BaSrPt2Pb6 (Amm2)

This crystal was modelled from BaPtSn3 (I4mm) by replacing 50% of the Ba by Sr in an ordered pattern, then replacing Sn by Pb.

Method
The geometry is from r2SCAN (our DFT code, 500 eV cutoff) under symmetry constraints. Values from PBEsol (our DFT code), r2SCAN+SOC (our DFT code) and the machine-learned potential PET-OMAD-S follow a separate relaxation.

Computing times, on virtual CPUs of a shared AMD EPYC server
Method | k-points | One run
r2SCAN (our DFT code) | 5×5×5 | 2.5 min on 1 CPU
r2SCAN (VASP) | 5×5×5 | not given
PBEsol (our DFT code) | 5×5×5 | 71 s on 1 CPU
TM (VASP) | 5×5×5 | not given
r2SCAN+SOC (our DFT code) | 5×5×5 | 2.8 min on 2 CPUs
HSE06 (our DFT code) | 5×5×5 | 76 s on 8 CPUs
HSEsol (our DFT code) | 5×5×5 | 78 s on 8 CPUs
PET-OMAD-S | n/a | under 1 s on 1 CPU
One run is the wall time to compute the 10-atom cell from scratch, at fixed geometry with those k-points, plus any analysis of its bands, orbitals and charges, which differs between methods.

The density of states is a broadened average over interpolated bands, and can be 20% or more from the value at the Fermi level itself.

Properties
Method | Formation energy (eV/atom) | Volume per atom (Å³) | Density of states at E_F (states/eV per atom)
r2SCAN | −0.528 | 29.70 | 0.41
PBEsol | −0.421 | 28.95 | 0.42
r2SCAN+SOC | −0.513 | 29.51 | 0.34
PET-OMAD-S | −0.396 | 29.05 | n/a

It has no band gap in r2SCAN. It has none in HSE06 or HSEsol either.

Stability
At 0 K, PET-OMAD-S finds a vibration that is very soft or unstable.

Structure
The crystal is orthorhombic, Amm2 (No. 38), with a = 7.165 Å, b = 7.200 Å, c = 11.514 Å. Its sites are Pb 2b (1/2, 0, 0.9175), 2a (0, 0, 0.4193), 8f (0.249, 0.249, 0.2504); Sr 2a (0, 0, 0.9998); Ba 2b (1/2, 0, 0.5015); Pt 2a (0, 0, 0.6525), 2b (1/2, 0, 0.1504).